Relaxed structures: Ga2SiS

Films of Ga2SiS with (110) faces were cut to different thicknesses. Each has the bulk's composition, and bare surfaces. The in-plane lattice was held at the bulk's, and all atoms relaxed.

Ga2SiS (I-42d), relaxed in HSE06:
{"group": "I-42d", "cell": {"a": 5.552, "c": 11.271}, "sites": [["Ga", "8d", 0.2398, 0.75, 0.125], ["S", "4b", 0, 0, 0.5], ["Si", "4a", 0, 0, 0]]}

Ga2SiS (I-42d), relaxed in PBEsol:
{"group": "I-42d", "cell": {"a": 5.521, "c": 11.193}, "sites": [["Ga", "8d", 0.2412, 0.75, 0.125], ["S", "4b", 0, 0, 0.5], ["Si", "4a", 0, 0, 0]]}

Ga2SiS (I-42d), relaxed in r2SCAN+D3(BJ)-ATM:
{"group": "I-42d", "cell": {"a": 5.515, "c": 11.194}, "sites": [["Ga", "8d", 0.2397, 0.75, 0.125], ["S", "4b", 0, 0, 0.5], ["Si", "4a", 0, 0, 0]]}

The (110) surface of Ga2SiS (I-42d), 5.9 Å film, relaxed in HSE06:
12
Lattice="6.8681 -0.004 0 -2.3762 6.4439 0 0 0 16.9726" pbc="T T F"
Si 2.411 3.247 5.947
S 6.728 0.057 6.711
Ga 0.338 2.347 6.836
Ga 2.189 5.443 6.873
Ga 3.219 2.523 8.184
Si 3.233 0.138 8.486
S 5.564 3.299 8.486
Ga -1.386 5.771 8.788
Ga 0.161 2.092 10.137
Ga 2.386 5.725 10.099
S 2.141 3.33 10.262
Si 4.523 6.276 11.025

The (110) surface of Ga2SiS (I-42d), 5.9 Å film, relaxed in PBEsol:
12
Lattice="6.8234 0.0003 0 -2.3568 6.4035 0 0 0 16.9726" pbc="T T F"
Si 2.41 3.228 5.96
S 6.692 0.051 6.699
Ga 0.358 2.339 6.871
Ga 2.185 5.417 6.893
Ga 3.186 2.526 8.202
Si 3.201 0.147 8.486
S 5.513 3.294 8.486
Ga -1.394 5.743 8.771
Ga 0.162 2.058 10.102
Ga 2.371 5.684 10.08
S 2.141 3.308 10.274
Si 4.503 6.229 11.012

The (110) surface of Ga2SiS (I-42d), 5.9 Å film, relaxed in r2SCAN:
12
Lattice="6.8475 -0.0037 0 -2.3689 6.4247 0 0 0 16.9726" pbc="T T F"
Si 2.398 3.239 5.966
S 6.715 0.058 6.699
Ga 0.339 2.344 6.843
Ga 2.194 5.433 6.878
Ga 3.203 2.508 8.188
Si 3.231 0.133 8.486
S 5.537 3.296 8.486
Ga -1.377 5.763 8.785
Ga 0.157 2.083 10.13
Ga 2.377 5.696 10.094
S 2.135 3.314 10.274
Si 4.507 6.262 11.007

The (110) surface of Ga2SiS (I-42d), 5.9 Å film, relaxed in r2SCAN+D3(BJ)-ATM:
12
Lattice="6.822 -0.0034 0 -2.3598 6.4009 0 0 0 16.9726" pbc="T T F"
Si 2.392 3.224 5.963
S 6.692 0.054 6.701
Ga 0.337 2.338 6.843
Ga 2.182 5.411 6.878
Ga 3.189 2.503 8.187
Si 3.218 0.133 8.486
S 5.518 3.284 8.486
Ga -1.376 5.743 8.786
Ga 0.154 2.075 10.13
Ga 2.369 5.679 10.095
S 2.132 3.301 10.272
Si 4.494 6.237 11.01

The (110) surface of Ga2SiS (I-42d), 7.8 Å film, relaxed in HSE06:
16
Lattice="6.8681 -0.004 0 -2.3762 6.4439 0 0 0 18.9245" pbc="T T F"
Si 2.312 3.219 5.92
S 6.728 0.112 6.501
Ga 2.324 5.377 6.94
Ga 0.298 2.4 6.953
Ga 3.424 2.311 7.836
S 5.528 3.331 8.326
Ga -1.339 5.763 8.404
Si 3.315 0.024 8.514
Si 6.749 0.022 10.41
Ga 2.095 5.761 10.521
S 2.094 3.333 10.599
Ga -0.01 2.313 11.089
Ga 3.732 2.398 11.971
Ga -1.11 5.379 11.984
S 3.294 0.114 12.424
Si -1.122 3.22 13.005

The (110) surface of Ga2SiS (I-42d), 7.8 Å film, relaxed in PBEsol:
16
Lattice="6.8234 0.0003 0 -2.3568 6.4035 0 0 0 18.9245" pbc="T T F"
Si 2.419 3.166 6.111
S 6.682 0.072 6.492
Ga 0.364 2.308 7.026
Ga 2.286 5.378 7.004
Ga 3.264 2.435 8.269
Ga -1.358 5.708 8.435
Si 3.245 0.062 8.55
S 5.556 3.284 8.475
Si 6.657 0.063 10.375
S 2.144 3.284 10.449
Ga 2.054 5.708 10.49
Ga -0.148 2.435 10.655
Ga 3.775 2.308 11.898
Ga -1.126 5.378 11.921
S 3.27 0.071 12.432
Si -0.993 3.166 12.813

The (110) surface of Ga2SiS (I-42d), 7.8 Å film, relaxed in r2SCAN:
16
Lattice="6.8475 -0.0037 0 -2.3689 6.4247 0 0 0 18.9245" pbc="T T F"
Si 2.309 3.209 5.957
S 6.712 0.107 6.507
Ga 0.301 2.387 6.969
Ga 2.318 5.368 6.951
Ga 3.4 2.312 7.876
S 5.514 3.317 8.348
Ga -1.334 5.743 8.419
Si 3.302 0.026 8.514
Si 6.725 0.024 10.41
Ga 2.09 5.741 10.505
S 2.091 3.319 10.576
Ga -0.023 2.314 11.049
Ga 3.725 2.385 11.956
Ga -1.106 5.37 11.974
S 3.288 0.109 12.417
Si -1.115 3.211 12.967

The (110) surface of Ga2SiS (I-42d), 7.8 Å film, relaxed in r2SCAN+D3(BJ)-ATM:
16
Lattice="6.822 -0.0034 0 -2.3598 6.4009 0 0 0 18.9245" pbc="T T F"
Si 2.372 3.175 6.067
S 6.69 0.082 6.515
Ga 0.328 2.34 6.998
Ga 2.287 5.372 6.966
Ga 3.295 2.391 8.154
Ga -1.339 5.707 8.45
Si 3.267 0.044 8.526
S 5.54 3.279 8.46
Si 6.678 0.042 10.398
S 2.129 3.28 10.464
Ga 2.072 5.705 10.475
Ga -0.116 2.393 10.771
Ga 3.739 2.338 11.927
Ga -1.124 5.373 11.958
S 3.279 0.083 12.41
Si -1.039 3.176 12.858

The (110) surface of Ga2SiS (I-42d), 9.8 Å film, relaxed in HSE06:
20
Lattice="6.8681 -0.004 0 -2.3762 6.4439 0 0 0 20.8764" pbc="T T F"
Si 2.461 3.204 6.073
S 6.786 0.051 6.546
Ga 0.388 2.32 6.922
Ga 2.321 5.413 6.979
Ga 3.258 2.458 8.265
S 5.606 3.287 8.37
Ga -1.3 5.724 8.493
Si 3.319 0.081 8.55
Si 6.797 0.045 10.438
Ga -0.136 2.448 10.417
S 2.155 3.284 10.438
Ga 2.147 5.722 10.459
Si 5.562 3.297 12.326
Ga -1.329 5.683 12.383
S 3.344 0.043 12.507
Ga 3.31 2.534 12.611
Ga 0.214 2.392 13.898
Ga 2.448 5.275 13.954
S 6.788 0.054 14.331
Si 2.335 3.023 14.804

The (110) surface of Ga2SiS (I-42d), 9.8 Å film, relaxed in PBEsol:
20
Lattice="6.8234 0.0003 0 -2.3568 6.4035 0 0 0 20.8764" pbc="T T F"
Si 2.469 3.184 6.108
S 6.746 0.044 6.548
Ga 0.415 2.294 6.969
Ga 2.318 5.378 7.035
Ga 3.227 2.461 8.308
S 5.562 3.276 8.364
Ga -1.301 5.685 8.498
Si 3.29 0.092 8.584
Si 6.746 0.054 10.438
Ga -0.143 2.443 10.386
S 2.139 3.268 10.438
Ga 2.125 5.694 10.49
Si 5.517 3.285 12.293
Ga -1.318 5.661 12.378
S 3.314 0.053 12.512
Ga 3.272 2.526 12.568
Ga 0.221 2.371 13.842
Ga 2.457 5.222 13.908
S 6.756 0.058 14.328
Si 2.331 2.987 14.769

The (110) surface of Ga2SiS (I-42d), 9.8 Å film, relaxed in r2SCAN:
20
Lattice="6.8475 -0.0037 0 -2.3689 6.4247 0 0 0 20.8764" pbc="T T F"
Si 2.45 3.197 6.092
S 6.771 0.051 6.551
Ga 0.389 2.315 6.933
Ga 2.32 5.399 6.99
Ga 3.242 2.448 8.271
S 5.585 3.278 8.373
Ga -1.293 5.708 8.503
Si 3.312 0.08 8.552
Si 6.776 0.046 10.438
Ga -0.14 2.438 10.419
S 2.146 3.276 10.438
Ga 2.142 5.71 10.458
Si 5.548 3.285 12.324
Ga -1.325 5.663 12.374
S 3.332 0.047 12.503
Ga 3.301 2.533 12.606
Ga 0.214 2.378 13.887
Ga 2.441 5.256 13.943
S 6.77 0.049 14.325
Si 2.325 3.018 14.785

The (110) surface of Ga2SiS (I-42d), 9.8 Å film, relaxed in r2SCAN+D3(BJ)-ATM:
20
Lattice="6.822 -0.0034 0 -2.3598 6.4009 0 0 0 20.8764" pbc="T T F"
Si 2.447 3.183 6.099
S 6.748 0.048 6.555
Ga 0.39 2.306 6.939
Ga 2.309 5.379 6.999
Ga 3.228 2.442 8.282
S 5.564 3.265 8.377
Ga -1.291 5.685 8.507
Si 3.298 0.081 8.562
Si 6.75 0.047 10.438
Ga -0.141 2.431 10.413
S 2.139 3.263 10.438
Ga 2.132 5.69 10.463
Si 5.526 3.275 12.314
Ga -1.319 5.645 12.369
S 3.32 0.048 12.499
Ga 3.285 2.524 12.594
Ga 0.212 2.372 13.877
Ga 2.433 5.235 13.937
S 6.749 0.049 14.322
Si 2.321 3.002 14.777

The (110) surface of Ga2SiS (I-42d), 11.7 Å film, relaxed in HSE06:
24
Lattice="6.8681 -0.004 0 -2.3762 6.4439 0 0 0 22.8282" pbc="T T F"
Si 2.451 3.19 6.023
S 6.786 0.019 6.58
Ga 0.4 2.291 6.927
Ga 2.31 5.379 6.973
Ga 3.293 2.424 8.186
S 5.63 3.252 8.397
Si 3.321 0.059 8.546
Ga -1.293 5.697 8.524
S 2.166 3.297 10.336
Si 6.788 0.016 10.467
Ga -0.093 2.42 10.457
Ga 2.127 5.76 10.491
Ga 3.315 2.538 12.337
Si 5.6 3.238 12.361
Ga -1.281 5.642 12.372
S 3.354 0.075 12.492
Ga -0.105 2.475 14.304
Si 2.133 3.281 14.282
S 6.818 0.03 14.431
Ga 2.104 5.646 14.643
Ga 3.498 2.157 15.855
Ga -0.788 5.513 15.901
S 5.598 3.241 16.249
Si 1.262 6.412 16.805

The (110) surface of Ga2SiS (I-42d), 11.7 Å film, relaxed in PBEsol:
24
Lattice="6.8234 0.0003 0 -2.3568 6.4035 0 0 0 22.8282" pbc="T T F"
Si 2.452 3.171 6.055
S 6.747 0.006 6.596
Ga 0.427 2.262 6.979
Ga 2.3 5.345 7.025
Ga 3.259 2.431 8.228
S 5.59 3.234 8.411
Ga -1.29 5.653 8.541
Si 3.291 0.074 8.577
S 2.151 3.286 10.331
Ga -0.095 2.411 10.439
Si 6.743 0.02 10.48
Ga 2.111 5.727 10.507
Ga 3.29 2.525 12.321
Si 5.564 3.221 12.349
Ga -1.274 5.613 12.39
S 3.329 0.084 12.498
Ga -0.111 2.452 14.287
Si 2.112 3.275 14.251
S 6.768 0.033 14.417
Ga 2.08 5.633 14.6
Ga 3.478 2.143 15.803
Ga -0.751 5.464 15.85
S 5.568 3.208 16.232
Si 1.274 6.373 16.773

The (110) surface of Ga2SiS (I-42d), 11.7 Å film, relaxed in r2SCAN:
24
Lattice="6.8475 -0.0037 0 -2.3689 6.4247 0 0 0 22.8282" pbc="T T F"
Si 2.44 3.181 6.046
S 6.772 0.017 6.59
Ga 0.402 2.285 6.94
Ga 2.309 5.365 6.987
Ga 3.274 2.414 8.197
S 5.609 3.242 8.403
Ga -1.285 5.68 8.539
Si 3.314 0.058 8.551
S 2.158 3.287 10.341
Si 6.767 0.018 10.472
Ga -0.098 2.412 10.457
Ga 2.123 5.744 10.489
Ga 3.308 2.532 12.339
Si 5.583 3.231 12.356
Ga -1.282 5.625 12.371
S 3.342 0.075 12.488
Ga -0.101 2.468 14.289
Si 2.13 3.27 14.278
S 6.793 0.029 14.425
Ga 2.089 5.627 14.631
Ga 3.493 2.153 15.841
Ga -0.782 5.497 15.888
S 5.587 3.23 16.238
Si 1.255 6.394 16.782

The (110) surface of Ga2SiS (I-42d), 11.7 Å film, relaxed in r2SCAN+D3(BJ)-ATM:
24
Lattice="6.822 -0.0034 0 -2.3598 6.4009 0 0 0 22.8282" pbc="T T F"
Si 2.436 3.168 6.056
S 6.749 0.013 6.599
Ga 0.404 2.276 6.949
Ga 2.297 5.345 6.998
Ga 3.259 2.41 8.211
S 5.588 3.229 8.412
Ga -1.283 5.657 8.548
Si 3.301 0.06 8.563
S 2.15 3.277 10.34
Si 6.742 0.019 10.477
Ga -0.098 2.405 10.456
Ga 2.115 5.723 10.496
Ga 3.295 2.523 12.332
Si 5.562 3.219 12.351
Ga -1.278 5.605 12.372
S 3.33 0.076 12.488
Ga -0.103 2.456 14.28
Si 2.121 3.26 14.265
S 6.768 0.028 14.416
Ga 2.08 5.611 14.617
Ga 3.476 2.145 15.83
Ga -0.776 5.476 15.879
S 5.569 3.214 16.23
Si 1.256 6.369 16.773
